Relaxed structures from a DFT study of interstitial C in HfS2 (P-3m1)

They can include metastable forms and reference structures, such as a clean host or a free molecule. Learned potentials proposed many of the starting structures, and made any amorphous part.

A periodic cell (CHf36S72, charge +3, atomic moments summing to 0.6 μB), relaxed in r2SCAN+rVV10:
109
Lattice="10.8913 -6.2881 -5.8801 0 12.5762 -5.8801 10.8913 6.2881 5.8801" pbc="T T T"
C 13.289 8.246 -8.828
S 12.848 7.378 -7.509
S 10.824 -2.079 -7.329
S 9.054 1.014 -7.315
S 12.685 1.031 -7.294
S 7.226 4.166 -7.326
S 10.854 4.215 -7.296
S 14.531 4.183 -7.309
S 5.406 7.318 -7.323
S 9.066 7.305 -7.302
S 16.346 7.317 -7.299
S 3.603 10.383 -7.332
S 7.229 10.47 -7.293
S 10.893 10.469 -7.296
S 14.508 10.499 -7.274
S 18.125 10.463 -7.301
Hf 12.536 -3.086 -5.957
Hf 14.492 -0.013 -5.851
Hf 9.016 3.073 -5.919
Hf 12.695 3.138 -5.895
Hf 7.166 6.261 -5.918
Hf 9.055 9.427 -5.882
Hf 19.941 9.417 -5.87
Hf 3.578 12.344 -5.94
Hf 21.734 12.54 -5.899
Hf 18.13 12.558 -5.868
Hf 10.853 0.028 -5.83
Hf 10.663 6.178 -5.757
Hf 14.692 6.189 -5.799
Hf 5.452 9.365 -5.834
Hf 16.336 9.428 -5.846
Hf 12.691 9.591 -5.77
Hf 7.22 12.557 -5.846
S 10.836 -4.213 -4.456
S 12.692 5.317 -4.544
S 10.913 8.344 -4.496
S 14.464 8.337 -4.49
S 9.046 -1.061 -4.431
S 12.671 -1.085 -4.437
S 7.24 2.088 -4.439
S 10.87 2.113 -4.443
S 14.501 2.091 -4.447
S 5.429 5.214 -4.441
S 8.984 5.188 -4.397
S 16.385 5.187 -4.413
S 3.605 8.343 -4.431
S 7.257 8.343 -4.44
S 18.139 8.356 -4.436
S 1.774 11.473 -4.444
S 5.399 11.484 -4.432
S 9.05 11.516 -4.441
S 16.315 11.519 -4.427
S 19.948 11.51 -4.438
S 12.675 11.574 -4.398
S 7.316 4.225 -1.475
S 1.834 1.045 -1.367
S 9.025 1.049 -1.412
S 12.686 1.046 -1.419
S 16.318 1.046 -1.426
S 19.937 1.037 -1.428
S 3.602 4.123 -1.36
S 10.862 4.183 -1.415
S 14.5 4.184 -1.432
S 18.12 4.184 -1.429
S 5.432 7.292 -1.419
S 9.062 7.311 -1.418
S 12.685 7.316 -1.425
S 16.315 7.313 -1.43
S 7.261 10.454 -1.432
S 10.881 10.454 -1.434
S 14.495 10.457 -1.432
S 9.074 13.608 -1.44
S 12.684 13.588 -1.428
S 10.871 16.734 -1.427
S 5.334 1.069 -1.318
Hf 5.62 3.264 -0.127
Hf 10.838 0.025 -0.023
Hf 14.53 0.042 0.009
Hf 12.703 3.148 0.002
Hf 16.308 3.147 0.015
Hf 19.882 3.13 0.021
Hf 10.892 6.284 0.031
Hf 14.497 6.28 0.012
Hf 18.107 6.265 0.025
Hf 5.451 9.37 -0.029
Hf 9.086 9.421 -0.001
Hf 12.694 9.402 0.013
Hf 16.298 9.402 -0.005
Hf 10.879 12.535 0.009
Hf 14.48 12.534 0.021
Hf 7.312 12.56 -0.017
Hf 12.643 15.633 0.035
Hf 9.122 3.136 0.061
Hf 7.285 6.337 0.059
S 7.202 2.117 1.433
S 5.44 5.197 1.433
S 9.064 11.503 1.449
S 10.881 2.076 1.462
S 14.5 2.098 1.457
S 18.119 2.08 1.454
S 9.068 5.232 1.467
S 12.694 5.225 1.456
S 16.31 5.23 1.459
S 7.247 8.385 1.462
S 10.877 8.373 1.457
S 14.506 8.367 1.45
S 12.684 11.499 1.456
S 10.855 14.634 1.458
S 3.467 1.94 1.698

A periodic cell (CHf18S36, charge +4), relaxed in HSE06:
55
Lattice="10.8913 0 0 5.4457 9.4321 0 0 0 11.7602" pbc="T T T"
Hf 10.879 6.307 0.047
Hf 5.445 3.166 0.106
Hf 7.268 6.337 0.076
Hf 9.047 9.429 0.068
S 3.529 2.145 1.447
S 12.757 5.226 1.399
S 7.187 8.439 1.439
S 7.179 2.145 1.486
S 9.059 5.246 1.471
S 5.376 5.31 1.455
S 10.896 8.411 1.467
S 10.627 1.845 1.799
S 14.584 8.732 1.777
C 9.623 0.721 2.616
S 9.145 0.995 4.226
S 1.855 0.997 4.441
S 5.536 0.985 4.401
S 3.706 4.141 4.438
S 7.358 4.141 4.409
S 10.986 4.135 4.413
S 5.521 7.316 4.443
S 9.148 7.288 4.399
S 12.788 7.269 4.405
Hf 7.329 6.225 5.8
Hf 10.975 6.234 5.804
Hf 9.155 9.393 5.798
Hf 1.91 3.098 5.897
Hf 5.53 3.087 5.852
Hf 9.184 3.256 5.909
Hf 3.709 6.223 5.884
Hf 12.645 9.269 5.908
Hf 5.653 9.305 5.987
S 7.427 1.988 7.181
S 14.583 8.391 7.249
S 3.727 2.026 7.29
S 10.918 2.033 7.261
S 5.54 5.182 7.288
S 9.159 5.237 7.309
S 12.766 5.205 7.302
S 7.397 8.306 7.331
S 10.924 8.31 7.312
S 3.67 4.21 10.219
S 1.804 1.101 10.329
S 5.382 1.115 10.348
S 5.404 7.341 10.333
S 9.039 1.081 10.391
S 10.849 4.122 10.439
S 7.192 4.225 10.352
S 9.072 7.352 10.374
S 12.751 7.415 10.429
Hf 0.034 0.001 11.597
Hf 1.967 3.245 11.625
Hf 7.117 0.104 11.723
Hf 8.924 3.228 11.743
Hf 3.641 6.168 11.662

A periodic cell (CHf18S36, charge +3, net moment 1 μB), relaxed in HSE06:
55
Lattice="10.8913 0 0 5.4457 9.4321 0 0 0 11.7602" pbc="T T T"
Hf 1.901 3.269 0
Hf 3.552 0.035 0.056
Hf 5.401 3.2 0.111
Hf 10.817 6.342 0.076
Hf 14.487 6.264 0.099
Hf 7.215 6.365 0.074
S 7.118 8.485 1.411
S 3.527 2.148 1.49
S 7.156 2.148 1.469
S 5.39 5.313 1.522
S 9.003 5.268 1.467
S 12.665 5.267 1.499
S 10.834 8.46 1.454
S 14.457 8.775 1.639
S 10.528 1.901 1.676
C 9.638 0.693 2.578
S 9.277 0.903 4.259
S 1.924 0.968 4.433
S 5.568 0.965 4.394
S 3.755 4.112 4.437
S 7.389 4.12 4.394
S 11.047 4.103 4.395
S 12.845 7.23 4.397
S 5.576 7.268 4.436
S 9.196 7.256 4.396
Hf 5.578 3.062 5.848
Hf 9.223 3.185 5.842
Hf 7.383 6.201 5.814
Hf 11.02 6.202 5.804
Hf 9.201 9.356 5.808
Hf 1.959 3.062 5.889
Hf 3.768 6.195 5.885
Hf 5.68 9.291 5.949
Hf 12.727 9.268 5.853
S 7.471 1.965 7.173
S 10.964 2.007 7.248
S 14.629 8.357 7.244
S 3.776 1.998 7.287
S 5.592 5.151 7.292
S 9.211 5.167 7.279
S 12.814 5.173 7.294
S 7.44 8.272 7.319
S 11.005 8.287 7.283
S 8.972 1.124 10.3
S 1.761 1.177 10.345
S 5.313 1.169 10.342
S 3.579 4.299 10.366
S 7.127 4.266 10.357
S 5.319 7.335 10.369
S 9.031 7.377 10.376
S 10.838 4.159 10.471
S 12.724 7.401 10.469
Hf 10.853 0.052 11.559
Hf 7.09 0.128 11.683
Hf 8.895 3.229 11.726

A periodic cell (CHf18S36, charge +2), relaxed in HSE06:
55
Lattice="10.8913 0 0 5.4457 9.4321 0 0 0 11.7602" pbc="T T T"
Hf 5.362 3.113 0.052
Hf 8.971 3.115 0.072
Hf 7.171 6.243 0.06
Hf 12.606 3.206 0.201
Hf 9.076 9.332 0.192
Hf 16.166 9.352 0.251
S 3.532 2.047 1.497
S 7.163 2.038 1.468
S 10.798 2.077 1.541
S 5.339 5.213 1.464
S 9.009 5.222 1.469
S 12.62 5.265 1.503
S 7.188 8.346 1.528
S 10.859 8.319 1.495
S 14.362 8.307 1.516
S 1.826 1.038 4.45
S 5.48 1.056 4.463
S 9.075 1.065 4.481
S 3.668 4.195 4.465
S 7.292 4.191 4.473
S 10.882 4.188 4.484
S 5.472 7.305 4.479
S 9.08 7.308 4.477
S 12.719 7.328 4.492
Hf 1.841 3.161 5.843
Hf 5.439 9.413 5.843
Hf 9.117 9.421 5.842
Hf 5.487 3.153 5.896
Hf 9.067 3.155 5.931
Hf 3.64 6.288 5.934
Hf 7.279 6.254 5.925
Hf 10.912 6.289 5.935
Hf 12.723 9.419 5.931
S 3.658 2.093 7.315
S 10.93 2.072 7.348
S 12.722 5.209 7.346
S 7.274 8.399 7.343
S 10.885 8.393 7.346
S 14.555 8.389 7.349
S 7.271 2.091 7.36
S 5.461 5.228 7.358
S 9.091 5.235 7.372
S 1.808 1.03 9.169
S 12.62 7.302 10.33
S 5.295 0.996 10.385
S 9.069 1 10.408
S 3.494 4.107 10.388
S 10.841 4.106 10.391
S 7.172 4.158 10.377
S 5.377 7.377 10.408
S 8.978 7.353 10.385
C 1.631 0.983 10.669
Hf 10.791 6.237 11.726
Hf 14.446 6.244 11.735
Hf 12.626 9.412 11.736

A periodic cell (CHf18S36, charge +1, net moment 1 μB), relaxed in HSE06:
55
Lattice="10.8913 0 0 5.4457 9.4321 0 0 0 11.7602" pbc="T T T"
Hf 3.635 6.28 0.032
Hf 7.277 6.275 0.001
Hf 9.07 3.128 0.075
C 11.039 2.018 1.011
S 3.587 2.084 1.375
S 5.457 5.228 1.432
S 12.711 5.158 1.386
S 7.232 8.418 1.376
S 10.901 8.372 1.415
S 14.59 8.417 1.384
S 7.211 2.054 1.451
S 9.088 5.281 1.45
S 10.331 2.421 2.355
S 5.458 1.054 4.438
S 3.624 4.191 4.449
S 9.087 7.336 4.44
S 5.45 7.351 4.449
S 1.804 1.069 4.454
S 9.084 1.052 4.481
S 7.293 4.18 4.458
S 10.903 4.203 4.492
S 12.706 7.34 4.451
Hf 3.631 0.009 5.851
Hf 1.844 3.146 5.934
Hf 5.449 3.155 5.87
Hf 3.639 6.29 5.876
Hf 7.263 6.289 5.867
Hf 10.894 6.321 5.909
Hf 5.471 9.419 5.926
Hf 12.681 9.421 5.901
Hf 9.071 3.156 5.967
S 3.656 2.086 7.32
S 7.249 2.087 7.334
S 10.904 2.096 7.35
S 5.454 5.242 7.309
S 9.08 5.266 7.34
S 12.711 5.255 7.33
S 7.288 8.378 7.318
S 10.879 8.401 7.331
S 14.519 8.389 7.32
S 1.871 1.012 10.204
S 5.468 1.044 10.299
S 9.063 1.086 10.318
S 3.675 4.209 10.27
S 10.846 4.168 10.324
S 5.451 7.285 10.272
S 9.086 7.306 10.303
S 12.732 7.316 10.319
S 7.298 4.165 10.351
Hf 1.88 3.122 11.585
Hf 5.489 9.39 11.582
Hf 10.909 6.276 11.736
Hf 9.105 9.406 11.72
Hf 12.714 9.411 11.738
Hf 5.459 3.125 11.753

A periodic cell (CHf18S36), relaxed in HSE06:
55
Lattice="10.8913 0 0 5.4457 9.4321 0 0 0 11.7602" pbc="T T T"
Hf 3.65 6.278 0.004
Hf 9.17 3.072 0.193
C 11.079 2.014 0.947
S 3.624 2.088 1.359
S 5.467 5.227 1.405
S 12.721 5.162 1.374
S 9.107 5.311 1.438
S 7.25 8.387 1.361
S 10.906 8.37 1.403
S 14.594 8.408 1.381
S 7.192 2.037 1.451
S 10.34 2.403 2.33
S 1.795 1.066 4.467
S 5.45 1.054 4.45
S 9.057 1.054 4.494
S 3.616 4.194 4.459
S 7.28 4.182 4.463
S 10.882 4.205 4.502
S 9.077 7.339 4.456
S 12.692 7.35 4.468
S 5.439 7.354 4.457
Hf 3.626 0.014 5.861
Hf 1.826 3.15 5.929
Hf 5.442 3.154 5.876
Hf 7.251 6.288 5.872
Hf 10.883 6.315 5.918
Hf 14.518 6.294 5.88
Hf 5.448 9.428 5.921
Hf 12.674 9.43 5.917
Hf 9.056 3.153 5.965
S 3.641 2.094 7.318
S 7.236 2.095 7.341
S 10.891 2.099 7.345
S 5.44 5.243 7.308
S 9.064 5.265 7.338
S 12.706 5.255 7.329
S 7.271 8.383 7.31
S 10.869 8.401 7.336
S 14.509 8.387 7.323
S 1.883 1.006 10.189
S 5.467 1.027 10.289
S 9.051 1.077 10.323
S 3.665 4.197 10.28
S 10.847 4.192 10.312
S 5.459 7.317 10.281
S 9.098 7.321 10.293
S 12.744 7.323 10.312
S 7.342 4.142 10.365
Hf 0.062 0.031 11.619
Hf 1.823 3.09 11.608
Hf 5.484 3.126 11.713
Hf 7.288 6.254 11.716
Hf 10.915 6.265 11.718
Hf 9.11 9.412 11.741
Hf 12.734 9.419 11.735

A periodic cell (CHf18S36, charge -1, net moment 1 μB), relaxed in HSE06:
55
Lattice="10.8913 0 0 5.4457 9.4321 0 0 0 11.7602" pbc="T T T"
Hf 7.356 0.046 0.023
Hf 0.14 0.148 0.162
Hf 9.283 3.167 0.172
C 11.274 2.304 0.883
S 3.656 2.183 1.288
S 12.798 5.2 1.289
S 7.212 2.131 1.428
S 5.505 5.266 1.38
S 14.54 8.316 1.426
S 10.957 8.411 1.402
S 9.193 5.32 1.465
S 7.394 8.428 1.465
S 10.282 1.733 2.082
S 1.728 1.009 4.486
S 5.395 1.002 4.487
S 7.214 4.148 4.471
S 10.806 4.148 4.486
S 3.557 4.162 4.46
S 5.376 7.333 4.465
S 9.013 7.31 4.454
S 12.633 7.328 4.482
S 8.968 0.996 4.582
Hf 5.379 3.117 5.884
Hf 12.64 3.113 5.904
Hf 7.193 6.26 5.872
Hf 10.821 6.257 5.888
Hf 14.458 6.263 5.879
Hf 9.006 9.399 5.893
Hf 9 3.117 5.965
Hf 12.613 9.382 5.987
Hf 16.269 9.388 5.962
S 3.567 2.064 7.317
S 5.383 5.216 7.303
S 9 5.236 7.332
S 12.643 5.216 7.313
S 7.209 8.336 7.335
S 7.166 2.079 7.367
S 10.836 2.069 7.36
S 10.788 8.333 7.358
S 14.456 8.325 7.368
S 1.901 0.955 10.203
S 3.789 4.275 10.175
S 10.86 4.301 10.201
S 5.552 1.056 10.279
S 9.147 7.37 10.313
S 12.778 7.408 10.28
S 9.191 1.105 10.426
S 7.436 4.223 10.37
S 5.567 7.454 10.371
Hf 1.843 3.155 11.435
Hf 3.716 0.062 11.721
Hf 5.529 3.187 11.66
Hf 3.713 6.326 11.667
Hf 7.334 6.318 11.743
Hf 10.991 6.317 11.713

A periodic cell (CHf18S36, charge -2), relaxed in HSE06:
55
Lattice="10.8913 0 0 5.4457 9.4321 0 0 0 11.7602" pbc="T T T"
Hf 7.368 0.053 0.045
Hf 11.013 0.222 0.187
Hf 9.336 3.122 0.188
C 11.318 2.331 0.892
S 3.686 2.176 1.29
S 12.813 5.235 1.286
S 7.204 2.13 1.428
S 5.516 5.27 1.368
S 14.533 8.301 1.421
S 10.949 8.408 1.404
S 9.188 5.315 1.453
S 7.389 8.428 1.455
S 10.269 1.722 2.073
S 1.724 1.009 4.487
S 5.392 1.001 4.494
S 7.212 4.146 4.472
S 10.8 4.144 4.487
S 3.554 4.159 4.461
S 5.372 7.333 4.468
S 9.011 7.307 4.46
S 12.629 7.328 4.487
S 8.963 0.996 4.59
Hf 5.379 3.118 5.89
Hf 12.632 3.111 5.9
Hf 10.82 6.248 5.89
Hf 7.189 6.256 5.875
Hf 14.455 6.259 5.882
Hf 8.998 9.399 5.896
Hf 8.996 3.112 5.966
Hf 12.614 9.382 5.991
Hf 16.265 9.392 5.96
S 3.562 2.067 7.317
S 5.378 5.216 7.307
S 8.996 5.233 7.333
S 12.643 5.211 7.316
S 7.202 8.333 7.334
S 7.16 2.081 7.372
S 10.833 2.07 7.362
S 10.782 8.33 7.356
S 14.456 8.319 7.369
S 1.917 0.958 10.195
S 3.808 4.279 10.173
S 10.87 4.311 10.195
S 5.552 1.048 10.278
S 9.156 7.374 10.308
S 12.772 7.412 10.276
S 9.165 1.089 10.41
S 7.452 4.215 10.369
S 5.57 7.473 10.367
Hf 12.695 3.129 11.445
Hf 5.528 3.189 11.647
Hf 3.717 6.321 11.646
Hf 3.705 0.069 11.726
Hf 7.333 6.324 11.713
Hf 10.994 6.309 11.723

A periodic cell (CHf18S36), relaxed in HSE06:
55
Lattice="10.8913 0 0 5.4457 9.4321 0 0 0 11.7602" pbc="T T T"
Hf 9.145 3.115 0.034
C 11.102 2.009 0.865
S 3.599 2.097 1.335
S 12.729 5.155 1.343
S 7.232 2.073 1.412
S 5.468 5.228 1.402
S 9.096 5.273 1.412
S 7.252 8.404 1.357
S 10.909 8.374 1.401
S 14.601 8.406 1.363
S 10.345 2.37 2.261
S 5.453 1.044 4.48
S 1.784 1.064 4.49
S 3.608 4.194 4.473
S 7.285 4.177 4.486
S 9.081 7.335 4.477
S 5.433 7.357 4.473
S 12.685 7.351 4.504
S 9.044 1.047 4.571
S 10.873 4.212 4.56
Hf 3.617 0.01 5.885
Hf 5.435 3.155 5.889
Hf 12.705 3.157 5.944
Hf 7.248 6.293 5.883
Hf 14.518 6.291 5.9
Hf 9.053 3.153 6.007
Hf 10.88 6.308 5.957
Hf 12.677 9.427 5.967
Hf 16.326 9.426 5.951
S 3.637 2.093 7.332
S 5.443 5.242 7.32
S 7.269 8.376 7.332
S 7.216 2.107 7.377
S 10.898 2.093 7.379
S 9.044 5.272 7.372
S 12.716 5.256 7.36
S 10.853 8.4 7.375
S 14.512 8.366 7.364
S 1.905 0.985 10.162
S 3.705 4.219 10.24
S 5.481 1.035 10.291
S 9.062 1.066 10.29
S 7.321 4.162 10.325
S 10.858 4.21 10.259
S 5.473 7.284 10.252
S 9.101 7.315 10.294
S 12.735 7.329 10.31
Hf 1.845 3.1 11.541
Hf 5.506 9.43 11.593
Hf 5.476 3.136 11.709
Hf 3.656 6.276 11.74
Hf 7.282 6.269 11.718
Hf 10.919 6.273 11.729
Hf 9.111 9.415 11.713
Hf 12.734 9.423 11.743

A periodic cell (CHf18S36, charge +4), relaxed in DD-RSH-CAM:
55
Lattice="10.8913 0 0 5.4457 9.4321 0 0 0 11.7602" pbc="T T T"
Hf 10.879 6.307 0.047
Hf 5.446 3.166 0.109
Hf 7.267 6.337 0.077
Hf 9.047 9.43 0.069
S 12.758 5.225 1.399
S 7.186 8.44 1.443
S 3.526 2.146 1.451
S 7.18 2.144 1.491
S 9.06 5.246 1.475
S 5.374 5.311 1.459
S 10.896 8.411 1.471
S 10.626 1.845 1.804
S 14.583 8.734 1.782
C 9.621 0.723 2.618
S 9.144 0.995 4.226
S 1.852 0.999 4.438
S 5.536 0.985 4.398
S 3.707 4.14 4.434
S 7.357 4.14 4.405
S 10.988 4.131 4.41
S 5.519 7.316 4.44
S 9.148 7.288 4.395
S 12.791 7.269 4.403
Hf 7.328 6.226 5.8
Hf 10.976 6.232 5.803
Hf 9.153 9.394 5.797
Hf 1.913 3.099 5.898
Hf 5.53 3.087 5.853
Hf 9.184 3.256 5.909
Hf 3.71 6.22 5.885
Hf 12.646 9.27 5.908
Hf 5.652 9.306 5.988
S 7.428 1.988 7.185
S 3.728 2.025 7.295
S 10.919 2.035 7.266
S 5.542 5.182 7.293
S 9.159 5.237 7.312
S 12.766 5.206 7.306
S 7.397 8.306 7.334
S 10.923 8.31 7.313
S 14.582 8.39 7.253
S 3.672 4.21 10.214
S 1.805 1.099 10.322
S 5.38 1.116 10.346
S 5.407 7.34 10.327
S 9.039 1.082 10.386
S 10.849 4.123 10.434
S 7.191 4.225 10.351
S 9.07 7.353 10.371
S 12.75 7.414 10.424
Hf 0.034 0.001 11.595
Hf 1.967 3.243 11.62
Hf 7.117 0.104 11.723
Hf 8.925 3.228 11.744
Hf 3.642 6.169 11.659

A periodic cell (CHf18S36, charge +3, net moment 1 μB), relaxed in DD-RSH-CAM:
55
Lattice="10.8913 0 0 5.4457 9.4321 0 0 0 11.7602" pbc="T T T"
Hf 1.901 3.267 0
Hf 3.551 0.035 0.057
Hf 5.401 3.201 0.115
Hf 10.817 6.343 0.076
Hf 14.489 6.264 0.103
Hf 7.213 6.366 0.075
S 7.116 8.487 1.414
S 3.526 2.147 1.496
S 7.157 2.147 1.474
S 5.392 5.313 1.529
S 9.003 5.268 1.471
S 12.664 5.266 1.502
S 10.835 8.46 1.457
S 14.456 8.777 1.64
S 10.527 1.901 1.678
C 9.637 0.693 2.578
S 9.276 0.902 4.258
S 1.923 0.97 4.43
S 5.569 0.965 4.39
S 3.755 4.112 4.434
S 7.387 4.119 4.389
S 11.049 4.101 4.39
S 12.847 7.229 4.392
S 5.574 7.268 4.433
S 9.197 7.256 4.393
Hf 5.578 3.062 5.848
Hf 9.223 3.184 5.84
Hf 7.382 6.201 5.813
Hf 11.022 6.202 5.803
Hf 9.201 9.358 5.807
Hf 1.96 3.063 5.89
Hf 3.768 6.194 5.886
Hf 12.727 9.268 5.851
Hf 5.679 9.291 5.95
S 7.472 1.965 7.176
S 14.628 8.357 7.248
S 3.777 1.998 7.292
S 10.964 2.008 7.252
S 5.593 5.15 7.297
S 9.212 5.167 7.28
S 12.814 5.173 7.299
S 7.442 8.272 7.322
S 11.005 8.287 7.284
S 8.972 1.126 10.294
S 1.762 1.176 10.339
S 5.312 1.172 10.34
S 3.58 4.3 10.365
S 7.125 4.266 10.354
S 5.319 7.333 10.365
S 9.03 7.377 10.373
S 10.839 4.159 10.467
S 12.726 7.399 10.466
Hf 10.853 0.051 11.555
Hf 7.09 0.128 11.682
Hf 8.895 3.23 11.726

A periodic cell (CHf18S36, charge +2), relaxed in DD-RSH-CAM:
55
Lattice="10.8913 0 0 5.4457 9.4321 0 0 0 11.7602" pbc="T T T"
Hf 5.362 3.113 0.053
Hf 8.971 3.115 0.073
Hf 7.171 6.243 0.06
Hf 12.606 3.206 0.205
Hf 9.076 9.333 0.196
Hf 16.165 9.352 0.259
S 3.534 2.048 1.503
S 7.163 2.037 1.471
S 10.797 2.078 1.548
S 5.338 5.214 1.466
S 9.011 5.223 1.471
S 12.62 5.268 1.504
S 7.189 8.344 1.534
S 10.861 8.319 1.496
S 14.358 8.305 1.519
S 1.826 1.038 4.446
S 5.481 1.056 4.46
S 9.074 1.065 4.479
S 3.668 4.196 4.462
S 7.292 4.191 4.469
S 10.882 4.189 4.48
S 5.471 7.304 4.476
S 9.081 7.307 4.474
S 12.718 7.328 4.487
Hf 1.84 3.16 5.842
Hf 5.439 9.413 5.842
Hf 9.117 9.42 5.841
Hf 5.487 3.152 5.894
Hf 9.068 3.155 5.93
Hf 3.638 6.289 5.934
Hf 7.28 6.254 5.925
Hf 10.912 6.289 5.934
Hf 12.722 9.417 5.93
S 3.658 2.092 7.317
S 10.929 2.073 7.35
S 12.721 5.208 7.348
S 7.274 8.399 7.345
S 10.884 8.393 7.349
S 7.272 2.09 7.362
S 5.46 5.229 7.36
S 9.093 5.235 7.375
S 14.556 8.39 7.352
S 1.808 1.03 9.171
S 12.621 7.303 10.323
S 5.292 0.996 10.382
S 9.073 1 10.408
S 3.493 4.104 10.386
S 10.842 4.103 10.39
S 7.172 4.159 10.375
S 5.378 7.381 10.407
S 8.976 7.355 10.383
C 1.629 0.982 10.666
Hf 10.791 6.237 11.722
Hf 14.447 6.244 11.732
Hf 12.626 9.413 11.732

A periodic cell (CHf18S36, charge +1, net moment 1 μB), relaxed in DD-RSH-CAM:
55
Lattice="10.8913 0 0 5.4457 9.4321 0 0 0 11.7602" pbc="T T T"
Hf 3.635 6.28 0.034
Hf 7.277 6.275 0.004
Hf 9.07 3.128 0.081
C 11.043 2.016 1.018
S 3.583 2.085 1.377
S 5.457 5.228 1.437
S 12.711 5.155 1.386
S 7.229 8.421 1.376
S 10.901 8.373 1.417
S 14.592 8.418 1.384
S 7.21 2.053 1.456
S 9.088 5.282 1.455
S 10.338 2.417 2.357
S 5.457 1.054 4.435
S 3.623 4.191 4.446
S 9.087 7.335 4.437
S 12.707 7.34 4.449
S 5.45 7.352 4.446
S 1.804 1.069 4.452
S 9.083 1.052 4.479
S 7.294 4.18 4.455
S 10.903 4.203 4.491
Hf 3.632 0.009 5.851
Hf 1.844 3.146 5.934
Hf 5.449 3.156 5.87
Hf 3.639 6.289 5.875
Hf 7.263 6.29 5.867
Hf 10.894 6.322 5.91
Hf 5.471 9.42 5.926
Hf 12.68 9.421 5.901
Hf 9.071 3.156 5.968
S 3.657 2.086 7.323
S 7.248 2.087 7.337
S 5.455 5.242 7.311
S 9.08 5.267 7.343
S 12.712 5.255 7.333
S 7.289 8.378 7.321
S 10.878 8.402 7.335
S 14.519 8.389 7.322
S 10.905 2.096 7.353
S 1.872 1.01 10.197
S 5.467 1.046 10.296
S 9.06 1.089 10.315
S 3.676 4.21 10.266
S 10.843 4.168 10.321
S 5.45 7.282 10.268
S 9.084 7.306 10.301
S 12.732 7.316 10.318
S 7.298 4.164 10.352
Hf 1.881 3.123 11.578
Hf 5.488 9.388 11.574
Hf 10.908 6.276 11.735
Hf 9.105 9.407 11.72
Hf 12.714 9.412 11.737
Hf 5.458 3.124 11.756

A periodic cell (CHf18S36), relaxed in DD-RSH-CAM:
55
Lattice="10.8913 0 0 5.4457 9.4321 0 0 0 11.7602" pbc="T T T"
Hf 3.652 6.278 0.006
Hf 9.168 3.074 0.198
C 11.081 2.014 0.952
S 3.622 2.089 1.36
S 5.469 5.225 1.407
S 12.724 5.161 1.376
S 9.107 5.313 1.444
S 7.247 8.386 1.364
S 10.905 8.368 1.405
S 14.597 8.41 1.381
S 7.191 2.035 1.455
S 10.344 2.401 2.331
S 5.45 1.054 4.447
S 1.795 1.067 4.464
S 9.059 1.057 4.491
S 3.615 4.193 4.456
S 7.28 4.183 4.462
S 10.881 4.202 4.498
S 9.077 7.338 4.453
S 12.691 7.35 4.466
S 5.439 7.355 4.454
Hf 3.625 0.014 5.86
Hf 7.23 -0.001 5.917
Hf 1.826 3.15 5.929
Hf 5.441 3.154 5.875
Hf 7.251 6.29 5.872
Hf 10.883 6.314 5.918
Hf 14.518 6.294 5.879
Hf 5.449 9.428 5.921
Hf 9.055 3.154 5.967
S 3.642 2.093 7.321
S 7.234 2.096 7.345
S 10.891 2.099 7.348
S 5.44 5.243 7.309
S 9.063 5.267 7.342
S 12.707 5.255 7.332
S 7.273 8.384 7.313
S 10.868 8.401 7.338
S 14.51 8.387 7.325
S 1.885 1.006 10.185
S 5.465 1.026 10.286
S 9.048 1.08 10.322
S 3.665 4.199 10.276
S 10.843 4.191 10.309
S 5.459 7.317 10.278
S 9.099 7.321 10.291
S 12.745 7.321 10.309
S 7.343 4.141 10.363
Hf 0.063 0.031 11.615
Hf 1.823 3.092 11.603
Hf 5.484 3.125 11.712
Hf 7.29 6.254 11.717
Hf 10.916 6.263 11.718
Hf 9.109 9.412 11.742
Hf 12.733 9.419 11.735

A periodic cell (CHf18S36, charge -1, net moment 1 μB), relaxed in DD-RSH-CAM:
55
Lattice="10.8913 0 0 5.4457 9.4321 0 0 0 11.7602" pbc="T T T"
Hf 7.355 0.05 0.025
Hf 0.143 0.144 0.16
Hf 9.28 3.171 0.172
C 11.275 2.304 0.882
S 3.659 2.184 1.287
S 12.801 5.202 1.284
S 7.214 2.131 1.435
S 5.507 5.266 1.383
S 14.538 8.317 1.43
S 10.958 8.413 1.407
S 9.19 5.325 1.466
S 7.398 8.422 1.466
S 10.279 1.729 2.08
S 1.722 1.018 4.482
S 5.393 1.004 4.484
S 7.21 4.144 4.47
S 10.804 4.136 4.481
S 3.558 4.154 4.45
S 5.372 7.332 4.474
S 9.018 7.311 4.457
S 12.631 7.331 4.487
S 8.969 1.001 4.575
Hf 5.375 3.115 5.886
Hf 12.643 3.118 5.906
Hf 10.823 6.242 5.89
Hf 14.451 6.246 5.881
Hf 7.196 6.255 5.877
Hf 9 9.408 5.892
Hf 8.997 3.116 5.967
Hf 12.615 9.393 5.986
Hf 16.268 9.398 5.963
S 3.564 2.068 7.326
S 5.383 5.214 7.31
S 9.001 5.231 7.34
S 12.641 5.211 7.328
S 7.206 8.336 7.337
S 7.162 2.087 7.374
S 10.838 2.079 7.366
S 10.786 8.331 7.352
S 14.456 8.317 7.364
S 1.903 0.951 10.198
S 3.793 4.276 10.173
S 10.858 4.303 10.199
S 5.551 1.058 10.276
S 9.145 7.37 10.304
S 12.781 7.409 10.278
S 9.194 1.106 10.425
S 7.437 4.224 10.361
S 5.57 7.454 10.359
Hf 1.843 3.153 11.43
Hf 3.718 0.059 11.721
Hf 5.537 3.188 11.659
Hf 3.721 6.332 11.665
Hf 7.331 6.316 11.737
Hf 10.987 6.322 11.712
